Relaxed structures: Ti4ZnN2

One point defect at a time was put into Ti4ZnN2: Ti vacancy (3-fold site); Zn vacancy; Ti-on-Zn antisite. The perfect cell has 42 atoms. Its lattice was held, and the atoms relaxed.

A neutral Ti vacancy (3-fold site) in Ti4ZnN2 (Cmcm), 42-atom cell, relaxed in r2SCAN:
41
Lattice="4.6206 -5.1738 0 -4.6206 -5.1738 0 0 0 -10.7712" pbc="T T T"
Ti -0.001 -10.336 -10.769
Ti -1.539 -5.162 -10.769
N -3.08 -6.56 -10.137
N 0.002 -6.558 -10.126
N 3.079 -6.558 -10.126
Ti 1.54 -7.846 -9.658
Ti -1.535 -7.838 -9.649
Ti -0.005 -2.665 -9.649
Ti -0.011 -6.055 -8.063
Ti 3.092 -6.055 -8.063
Ti -3.08 -6.003 -8.119
Zn -0.038 -9.155 -8.031
Zn -1.502 -3.981 -8.031
Zn 1.54 -4.008 -8.048
Ti 1.54 -7.783 -6.487
Ti -1.631 -7.832 -6.379
Ti 0.091 -2.658 -6.379
N -3.08 -6.48 -6.088
N -0.029 -6.553 -6.004
N 3.11 -6.553 -6.004
Ti -4.581 -5.18 -5.417
Ti -1.58 -5.18 -5.417
Ti 1.54 -5.096 -5.343
N -3.08 -3.775 -4.734
N -0.069 -3.84 -4.734
N 3.15 -3.84 -4.734
Ti -0.004 -7.703 -4.259
Ti -1.536 -2.529 -4.259
Zn -1.722 -6.428 -2.83
Zn 0.182 -1.254 -2.83
Zn 1.54 -6.311 -2.69
Ti -3.08 -4.277 -2.675
Ti -0.036 -4.333 -2.743
Ti 3.117 -4.333 -2.743
Ti -0.037 -7.661 -1.146
Ti -1.504 -2.487 -1.146
Ti 1.54 -2.542 -1.081
N -3.08 -3.76 -0.655
N -0.004 -3.806 -0.641
N 3.085 -3.806 -0.641
Ti 1.54 -5.182 -0.008

A neutral Ti vacancy (3-fold site) in Ti4ZnN2 (Cmcm), 42-atom cell, relaxed in PBEsol:
41
Lattice="4.5896 -5.1347 0 -4.5896 -5.1347 0 0 0 -10.7178" pbc="T T T"
Ti 0 -10.259 -10.716
Ti -1.53 -5.124 -10.716
N -3.06 -6.506 -10.086
N 0.001 -6.503 -10.074
N 3.059 -6.503 -10.074
Ti -1.526 -7.778 -9.612
Ti 1.53 -7.783 -9.617
Ti -0.004 -2.643 -9.612
Ti -3.06 -5.958 -8.082
Zn -0.039 -9.077 -7.989
Ti -0.012 -6.01 -8.024
Ti 3.072 -6.01 -8.024
Zn 1.53 -3.97 -8.007
Zn -1.491 -3.943 -7.989
Ti 1.53 -7.724 -6.445
Ti -1.617 -7.765 -6.342
Ti 0.087 -2.631 -6.342
N -0.029 -6.496 -5.974
N 3.089 -6.496 -5.974
N -3.06 -6.43 -6.046
Ti -4.548 -5.137 -5.392
Ti -1.572 -5.137 -5.392
Ti 1.53 -5.066 -5.319
N -3.06 -3.755 -4.709
N -0.054 -3.805 -4.7
N 3.114 -3.805 -4.7
Ti -0.004 -7.649 -4.245
Ti -1.526 -2.515 -4.245
Zn -1.712 -6.389 -2.824
Zn 0.182 -1.254 -2.824
Zn 1.53 -6.272 -2.678
Ti -0.039 -4.306 -2.726
Ti 3.099 -4.306 -2.726
Ti -3.06 -4.248 -2.665
Ti -0.033 -7.607 -1.132
Ti -1.496 -2.472 -1.132
Ti 1.53 -2.526 -1.073
N -3.06 -3.737 -0.654
N -0.005 -3.784 -0.645
N 3.065 -3.784 -0.645
Ti 1.53 -5.143 -0.005

A neutral Zn vacancy in Ti4ZnN2 (Cmcm), 42-atom cell, relaxed in r2SCAN:
{"group": "Amm2", "cell": {"a": 10.771, "b": 9.241, "c": 10.348}, "sites": [["N", "4c", 0.191, 0, 0.6995], ["N", "4c", 0.3137, 0, 0.9687], ["N", "8f", 0.1916, 0.1666, 0.201], ["N", "8f", 0.312, 0.1688, 0.4666], ["Ti", "2a", 0, 0, 0.7481], ["Ti", "2b", 0.5, 0, 0.9153], ["Ti", "4c", 0.1506, 0, 0.0773], ["Ti", "4c", 0.2428, 0, 0.3352], ["Ti", "4c", 0.3537, 0, 0.5866], ["Ti", "4d", 0, 0.167, 0.2496], ["Ti", "4e", 0.5, 0.1591, 0.4058], ["Ti", "8f", 0.1485, 0.1686, 0.5766], ["Ti", "8f", 0.2507, 0.1671, 0.8342], ["Ti", "8f", 0.3606, 0.1652, 0.0934], ["Zn", "2a", 0, 0, 0.4471], ["Zn", "4d", 0, 0.1642, 0.9465], ["Zn", "4e", 0.5, 0.1597, 0.7213]]}

A neutral Zn vacancy in Ti4ZnN2 (Cmcm), 42-atom cell, relaxed in PBEsol:
{"group": "Amm2", "cell": {"a": 10.718, "b": 9.179, "c": 10.269}, "sites": [["N", "4c", 0.1909, 0, 0.6999], ["N", "4c", 0.3138, 0, 0.9681], ["N", "8f", 0.1916, 0.1667, 0.2015], ["N", "8f", 0.3122, 0.1689, 0.4661], ["Ti", "2a", 0, 0, 0.7478], ["Ti", "2b", 0.5, 0, 0.9154], ["Ti", "4c", 0.1512, 0, 0.0776], ["Ti", "4c", 0.2431, 0, 0.3353], ["Ti", "4c", 0.3531, 0, 0.5865], ["Ti", "4d", 0, 0.1671, 0.2493], ["Ti", "4e", 0.5, 0.1593, 0.4063], ["Ti", "8f", 0.1492, 0.1686, 0.5768], ["Ti", "8f", 0.2509, 0.1669, 0.8341], ["Ti", "8f", 0.3598, 0.1652, 0.093], ["Zn", "2a", 0, 0, 0.4477], ["Zn", "4d", 0, 0.1644, 0.9471], ["Zn", "4e", 0.5, 0.1593, 0.7205]]}

A neutral Ti-on-Zn antisite in Ti4ZnN2 (Cmcm), 42-atom cell, relaxed in r2SCAN:
{"group": "Amm2", "cell": {"a": 10.771, "b": 9.241, "c": 10.348}, "sites": [["N", "4c", 0.1897, 0, 0.6992], ["N", "4c", 0.3078, 0, 0.9648], ["N", "8f", 0.1878, 0.1665, 0.1983], ["N", "8f", 0.308, 0.1678, 0.4684], ["Ti", "2a", 0, 0, 0.7497], ["Ti", "2b", 0.5, 0, 0.2324], ["Ti", "2b", 0.5, 0, 0.917], ["Ti", "4c", 0.1439, 0, 0.0732], ["Ti", "4c", 0.2535, 0, 0.3313], ["Ti", "4c", 0.3541, 0, 0.5906], ["Ti", "4d", 0, 0.1672, 0.2488], ["Ti", "4e", 0.5, 0.1715, 0.4194], ["Ti", "8f", 0.1458, 0.1665, 0.5753], ["Ti", "8f", 0.2508, 0.1661, 0.833], ["Ti", "8f", 0.3536, 0.1636, 0.0929], ["Zn", "2a", 0, 0, 0.4439], ["Zn", "4d", 0, 0.1683, 0.9435], ["Zn", "4e", 0.5, 0.1713, 0.722]]}

A neutral Ti-on-Zn antisite in Ti4ZnN2 (Cmcm), 42-atom cell, relaxed in PBEsol:
{"group": "Amm2", "cell": {"a": 10.718, "b": 9.179, "c": 10.269}, "sites": [["N", "4c", 0.1896, 0, 0.6997], ["N", "4c", 0.3086, 0, 0.9647], ["N", "8f", 0.1881, 0.1665, 0.199], ["N", "8f", 0.3086, 0.168, 0.4675], ["Ti", "2a", 0, 0, 0.7495], ["Ti", "2b", 0.5, 0, 0.2327], ["Ti", "2b", 0.5, 0, 0.9173], ["Ti", "4c", 0.1451, 0, 0.0739], ["Ti", "4c", 0.2524, 0, 0.3315], ["Ti", "4c", 0.353, 0, 0.5897], ["Ti", "4d", 0, 0.1672, 0.2487], ["Ti", "4e", 0.5, 0.1718, 0.4188], ["Ti", "8f", 0.1464, 0.1666, 0.5756], ["Ti", "8f", 0.2503, 0.1662, 0.833], ["Ti", "8f", 0.3531, 0.1641, 0.0925], ["Zn", "2a", 0, 0, 0.4445], ["Zn", "4d", 0, 0.1679, 0.9445], ["Zn", "4e", 0.5, 0.1697, 0.7211]]}
